Relaxed structures: ZnSnO3

In ZnSnO3, one Sn atom in 8 was replaced by Ti, As or Se. All runs used one cell of 40 atoms, in which the atoms and the lattice relaxed.

Ti substituting for Sn in ZnSnO3 (R-3), 1 in 8, relaxed in r2SCAN:
{"group": "R3", "cell": {"a": 10.546, "c": 14.045}, "sites": [["O", "9b", 0.0016, 0.3494, 0.7486], ["O", "9b", 0.0044, 0.8554, 0.7483], ["O", "9b", 0.0126, 0.8286, 0.0812], ["O", "9b", 0.013, 0.1676, 0.5894], ["O", "9b", 0.0179, 0.682, 0.5847], ["O", "9b", 0.1534, 0.0029, 0.2518], ["O", "9b", 0.1618, 0.4792, 0.5849], ["O", "9b", 0.169, 0.683, 0.0815], ["Sn", "3a", 0, 0, 0.3504], ["Sn", "9b", 0.0009, 0.5009, 0.6493], ["Sn", "9b", 0.0039, 0.5016, 0.3509], ["Ti", "3a", 0, 0, 0.6476], ["Zn", "3a", 0, 0, 0.1349], ["Zn", "3a", 0, 0, 0.8597], ["Zn", "9b", 0.1667, 0.8286, 0.4676], ["Zn", "9b", 0.1675, 0.3363, 0.1976]]}

Ti substituting for Sn in ZnSnO3 (R-3), 1 in 8, relaxed in PBEsol:
{"group": "R3", "cell": {"a": 10.558, "c": 14.011}, "sites": [["O", "9b", 0.0008, 0.3493, 0.7492], ["O", "9b", 0.004, 0.8561, 0.7486], ["O", "9b", 0.0126, 0.167, 0.5893], ["O", "9b", 0.0131, 0.829, 0.0818], ["O", "9b", 0.0181, 0.6828, 0.584], ["O", "9b", 0.1529, 0.0024, 0.2511], ["O", "9b", 0.1623, 0.479, 0.5843], ["O", "9b", 0.1683, 0.6829, 0.0821], ["Sn", "3a", 0, 0, 0.351], ["Sn", "9b", 0.0009, 0.501, 0.6487], ["Sn", "9b", 0.0042, 0.5016, 0.3515], ["Ti", "3a", 0, 0, 0.6473], ["Zn", "3a", 0, 0, 0.1347], ["Zn", "3a", 0, 0, 0.8602], ["Zn", "9b", 0.1667, 0.8281, 0.4673], ["Zn", "9b", 0.1674, 0.3367, 0.1978]]}

Ti substituting for Sn in ZnSnO3 (R-3), 1 in 8, relaxed in r2SCAN+rVV10:
{"group": "R3", "cell": {"a": 10.524, "c": 13.968}, "sites": [["O", "9b", 0.0014, 0.3494, 0.7488], ["O", "9b", 0.0041, 0.8553, 0.7485], ["O", "9b", 0.0129, 0.8287, 0.0815], ["O", "9b", 0.0133, 0.1679, 0.5889], ["O", "9b", 0.0179, 0.6822, 0.5844], ["O", "9b", 0.1532, 0.0027, 0.2515], ["O", "9b", 0.1621, 0.4792, 0.5847], ["O", "9b", 0.1688, 0.6831, 0.0817], ["Sn", "3a", 0, 0, 0.3508], ["Sn", "9b", 0.0009, 0.5009, 0.6489], ["Sn", "9b", 0.0039, 0.5016, 0.3513], ["Ti", "3a", 0, 0, 0.6473], ["Zn", "3a", 0, 0, 0.135], ["Zn", "3a", 0, 0, 0.86], ["Zn", "9b", 0.1666, 0.8288, 0.4678], ["Zn", "9b", 0.1674, 0.3363, 0.1976]]}

Ti substituting for Sn in ZnSnO3 (R-3), 1 in 8, relaxed in HSE06:
{"group": "R3", "cell": {"a": 10.534, "c": 14.103}, "sites": [["O", "9b", 0.0026, 0.3498, 0.7479], ["O", "9b", 0.0053, 0.8558, 0.7476], ["O", "9b", 0.012, 0.8279, 0.0804], ["O", "9b", 0.0129, 0.1668, 0.5905], ["O", "9b", 0.0182, 0.6814, 0.5854], ["O", "9b", 0.1539, 0.0036, 0.2526], ["O", "9b", 0.1609, 0.4788, 0.5855], ["O", "9b", 0.1697, 0.6832, 0.0808], ["Sn", "3a", 0, 0, 0.3499], ["Sn", "9b", 0.0008, 0.5008, 0.65], ["Sn", "9b", 0.0038, 0.5015, 0.3502], ["Ti", "3a", 0, 0, 0.6485], ["Zn", "3a", 0, 0, 0.1347], ["Zn", "3a", 0, 0, 0.86], ["Zn", "9b", 0.1669, 0.8284, 0.4669], ["Zn", "9b", 0.1677, 0.3364, 0.1979]]}

As substituting for Sn in ZnSnO3 (R-3), 1 in 8, relaxed in r2SCAN:
{"group": "R3", "cell": {"a": 10.568, "c": 14.082}, "sites": [["As", "3a", 0, 0, 0.6581], ["O", "9b", 0.0011, 0.3502, 0.7486], ["O", "9b", 0.0047, 0.8608, 0.7463], ["O", "9b", 0.0091, 0.1571, 0.5948], ["O", "9b", 0.0118, 0.8284, 0.0795], ["O", "9b", 0.0206, 0.6838, 0.5828], ["O", "9b", 0.1527, 0.0007, 0.2517], ["O", "9b", 0.159, 0.4769, 0.5828], ["O", "9b", 0.1675, 0.6818, 0.0813], ["Sn", "3a", 0, 0, 0.3508], ["Sn", "9b", 0.0029, 0.4998, 0.3497], ["Sn", "9b", 0.1657, 0.8316, 0.9819], ["Zn", "3a", 0, 0, 0.1361], ["Zn", "3a", 0, 0, 0.8695], ["Zn", "9b", 0.1679, 0.829, 0.4652], ["Zn", "9b", 0.1686, 0.8298, 0.1972]]}

As substituting for Sn in ZnSnO3 (R-3), 1 in 8, relaxed in PBEsol:
{"group": "R3", "cell": {"a": 10.583, "c": 14.053}, "sites": [["As", "3a", 0, 0, 0.6583], ["O", "9b", 0.0005, 0.3504, 0.7493], ["O", "9b", 0.0047, 0.8611, 0.7471], ["O", "9b", 0.009, 0.1574, 0.5944], ["O", "9b", 0.0123, 0.8288, 0.0801], ["O", "9b", 0.0209, 0.6846, 0.5819], ["O", "9b", 0.1521, 0.0001, 0.251], ["O", "9b", 0.1594, 0.4768, 0.582], ["O", "9b", 0.1667, 0.6817, 0.0819], ["Sn", "3a", 0, 0, 0.3512], ["Sn", "9b", 0.0027, 0.4995, 0.3501], ["Sn", "9b", 0.1655, 0.8313, 0.9813], ["Zn", "3a", 0, 0, 0.1359], ["Zn", "3a", 0, 0, 0.8706], ["Zn", "9b", 0.1681, 0.8289, 0.4648], ["Zn", "9b", 0.1689, 0.8297, 0.1973]]}

As substituting for Sn in ZnSnO3 (R-3), 1 in 8, relaxed in r2SCAN+rVV10:
{"group": "R3", "cell": {"a": 10.546, "c": 13.999}, "sites": [["As", "3a", 0, 0, 0.6576], ["O", "9b", 0.0008, 0.3502, 0.7489], ["O", "9b", 0.0044, 0.8606, 0.7465], ["O", "9b", 0.0095, 0.1575, 0.5942], ["O", "9b", 0.0121, 0.8287, 0.0798], ["O", "9b", 0.0206, 0.6841, 0.5825], ["O", "9b", 0.1523, 0.0005, 0.2514], ["O", "9b", 0.1592, 0.4768, 0.5825], ["O", "9b", 0.1673, 0.682, 0.0816], ["Sn", "3a", 0, 0, 0.3513], ["Sn", "9b", 0.0029, 0.4998, 0.3502], ["Sn", "9b", 0.1657, 0.8316, 0.9814], ["Zn", "3a", 0, 0, 0.1362], ["Zn", "3a", 0, 0, 0.8695], ["Zn", "9b", 0.1677, 0.8292, 0.4656], ["Zn", "9b", 0.1688, 0.83, 0.1972]]}

As substituting for Sn in ZnSnO3 (R-3), 1 in 8, relaxed in HSE06:
{"group": "R3", "cell": {"a": 10.556, "c": 14.16}, "sites": [["As", "3a", 0, 0, 0.6594], ["O", "9b", 0.002, 0.3504, 0.7478], ["O", "9b", 0.0055, 0.8619, 0.7454], ["O", "9b", 0.0086, 0.1554, 0.5964], ["O", "9b", 0.011, 0.8275, 0.0786], ["O", "9b", 0.0207, 0.6832, 0.5835], ["O", "9b", 0.1532, 0.0014, 0.2526], ["O", "9b", 0.1581, 0.4765, 0.5834], ["O", "9b", 0.1681, 0.6819, 0.0806], ["Sn", "3a", 0, 0, 0.35], ["Sn", "9b", 0.0031, 0.4999, 0.3488], ["Sn", "9b", 0.1657, 0.8316, 0.9826], ["Zn", "3a", 0, 0, 0.1358], ["Zn", "3a", 0, 0, 0.8701], ["Zn", "9b", 0.1683, 0.8288, 0.4643], ["Zn", "9b", 0.1685, 0.8293, 0.1975]]}

Se substituting for Sn in ZnSnO3 (R-3), 1 in 8, relaxed in r2SCAN:
{"group": "R3", "cell": {"a": 10.563, "c": 14.173}, "sites": [["O", "9b", 0.0005, 0.3466, 0.747], ["O", "9b", 0.0011, 0.6533, 0.2562], ["O", "9b", 0.0095, 0.8449, 0.76], ["O", "9b", 0.0152, 0.1625, 0.5826], ["O", "9b", 0.0171, 0.8326, 0.0814], ["O", "9b", 0.1535, 0.0025, 0.2509], ["O", "9b", 0.1611, 0.4738, 0.5867], ["O", "9b", 0.1724, 0.6868, 0.0808], ["Se", "3a", 0, 0, 0.6388], ["Sn", "3a", 0, 0, 0.3489], ["Sn", "9b", 0.0013, 0.4988, 0.6483], ["Sn", "9b", 0.0024, 0.5037, 0.3537], ["Zn", "3a", 0, 0, 0.1346], ["Zn", "3a", 0, 0, 0.8517], ["Zn", "9b", 0.0018, 0.5037, 0.8601], ["Zn", "9b", 0.1636, 0.8302, 0.4676]]}

Se substituting for Sn in ZnSnO3 (R-3), 1 in 8, relaxed in PBEsol (doubtful: this method may have relaxed the cell to another structure than the given one):
{"group": "R3", "cell": {"a": 10.6, "c": 14.03}, "sites": [["O", "9b", 0.0027, 0.852, 0.749], ["O", "9b", 0.0033, 0.3508, 0.7487], ["O", "9b", 0.0134, 0.8293, 0.0818], ["O", "9b", 0.0168, 0.1784, 0.5851], ["O", "9b", 0.018, 0.6813, 0.5841], ["O", "9b", 0.1524, 0.0027, 0.2512], ["O", "9b", 0.163, 0.4816, 0.5841], ["O", "9b", 0.1693, 0.6839, 0.082], ["Se", "3a", 0, 0, 0.652], ["Sn", "3a", 0, 0, 0.351], ["Sn", "9b", 0.0001, 0.5002, 0.649], ["Sn", "9b", 0.0014, 0.5006, 0.3504], ["Zn", "3a", 0, 0, 0.1351], ["Zn", "3a", 0, 0, 0.8647], ["Zn", "9b", 0.0004, 0.4997, 0.1352], ["Zn", "9b", 0.167, 0.8325, 0.1983]]}

Se substituting for Sn in ZnSnO3 (R-3), 1 in 8, relaxed in r2SCAN+rVV10:
{"group": "R3", "cell": {"a": 10.54, "c": 14.092}, "sites": [["O", "9b", 0, 0.3468, 0.7473], ["O", "9b", 0.0016, 0.6531, 0.2557], ["O", "9b", 0.0094, 0.8453, 0.7601], ["O", "9b", 0.0152, 0.1629, 0.5826], ["O", "9b", 0.017, 0.8325, 0.0814], ["O", "9b", 0.1534, 0.0025, 0.2504], ["O", "9b", 0.1614, 0.4741, 0.5863], ["O", "9b", 0.1722, 0.6866, 0.081], ["Se", "3a", 0, 0, 0.6395], ["Sn", "3a", 0, 0, 0.3492], ["Sn", "9b", 0.0014, 0.4993, 0.6477], ["Sn", "9b", 0.0025, 0.5033, 0.354], ["Zn", "3a", 0, 0, 0.1346], ["Zn", "3a", 0, 0, 0.8529], ["Zn", "9b", 0, 0.5033, 0.1345], ["Zn", "9b", 0.0012, 0.5027, 0.8602]]}

Se substituting for Sn in ZnSnO3 (R-3), 1 in 8, relaxed in HSE06:
{"group": "R3", "cell": {"a": 10.555, "c": 14.251}, "sites": [["O", "9b", 0.0004, 0.6538, 0.258], ["O", "9b", 0.0012, 0.3462, 0.7462], ["O", "9b", 0.0112, 0.8436, 0.761], ["O", "9b", 0.0151, 0.1589, 0.5825], ["O", "9b", 0.0178, 0.833, 0.081], ["O", "9b", 0.1537, 0.0027, 0.2517], ["O", "9b", 0.1597, 0.4715, 0.5877], ["O", "9b", 0.1737, 0.6877, 0.0802], ["Se", "3a", 0, 0, 0.6366], ["Sn", "3a", 0, 0, 0.3484], ["Sn", "9b", 0.0014, 0.4979, 0.6488], ["Sn", "9b", 0.002, 0.5045, 0.3539], ["Zn", "3a", 0, 0, 0.1346], ["Zn", "3a", 0, 0, 0.8485], ["Zn", "9b", 0.0028, 0.5057, 0.8597], ["Zn", "9b", 0.1638, 0.8302, 0.4667]]}
